Relaxed structures: La3AuZn2

The outermost plane of Au on both faces of a (110) film of La3AuZn2 was replaced by Cu, Ag or Hg. The film has 18 atoms in its cell. They relaxed, at the in-plane lattice that an earlier step gave it.

A (110) film of La3AuZn2, about 8 Å thick, relaxed in PBEsol:
18
Lattice="10.9672 0 0 0 5.2621 0 0 0 18.2698" pbc="T T F"
La 3.668 2.631 6.543
La 7.299 2.631 6.543
Zn 1.754 0 6.611
Zn 9.214 0 6.611
La 0 2.631 6.559
Au 5.484 0 6.73
La 0 0 9.135
La 3.618 0 9.135
La 7.35 0 9.135
Zn 1.791 2.631 9.135
Au 5.484 2.631 9.135
Zn 9.176 2.631 9.135
Au 5.484 0 11.54
Zn 1.754 0 11.659
Zn 9.214 0 11.659
La 0 2.631 11.711
La 3.668 2.631 11.727
La 7.299 2.631 11.727

A (110) film of La3AuZn2, about 8 Å thick, with Cu for the outermost Au, relaxed in PBEsol:
18
Lattice="10.9672 0 0 0 5.2621 0 0 0 18.1842" pbc="T T F"
La 0 2.631 6.521
La 3.674 2.631 6.528
La 7.293 2.631 6.528
Zn 1.812 0 6.587
Zn 9.156 0 6.587
Cu 5.484 0 6.791
La 0 0 9.092
La 3.666 0 9.092
La 7.301 0 9.092
Zn 1.807 2.631 9.092
Au 5.484 2.631 9.092
Zn 9.161 2.631 9.092
Cu 5.484 0 11.394
Zn 1.812 0 11.598
Zn 9.156 0 11.598
La 0 2.631 11.663
La 3.674 2.631 11.657
La 7.293 2.631 11.657

A (110) film of La3AuZn2, about 8 Å thick, with Ag for the outermost Au, relaxed in PBEsol:
18
Lattice="10.9672 0 0 0 5.2621 0 0 0 18.1842" pbc="T T F"
La 0 2.631 6.488
La 3.62 2.631 6.534
La 7.347 2.631 6.534
Zn 1.782 0 6.575
Ag 5.484 0 6.567
Zn 9.185 0 6.575
La 0 0 9.092
La 3.629 0 9.092
La 7.338 0 9.092
Zn 1.764 2.631 9.092
Au 5.484 2.631 9.092
Zn 9.204 2.631 9.092
Zn 1.782 0 11.609
Ag 5.484 0 11.617
Zn 9.185 0 11.609
La 3.62 2.631 11.65
La 7.347 2.631 11.65
La 0 2.631 11.696

A (110) film of La3AuZn2, about 8 Å thick, with Hg for the outermost Au, relaxed in PBEsol:
18
Lattice="10.9672 0 0 0 5.2621 0 0 0 18.1842" pbc="T T F"
Hg 5.484 0 6.341
La 0 2.631 6.5
La 3.595 2.631 6.533
La 7.373 2.631 6.533
Zn 1.785 0 6.578
Zn 9.183 0 6.578
La 0 0 9.092
La 3.637 0 9.092
La 7.33 0 9.092
Zn 1.746 2.631 9.092
Au 5.484 2.631 9.092
Zn 9.221 2.631 9.092
Zn 1.785 0 11.606
Zn 9.183 0 11.606
La 0 2.631 11.684
La 3.595 2.631 11.651
La 7.373 2.631 11.651
Hg 5.484 0 11.843
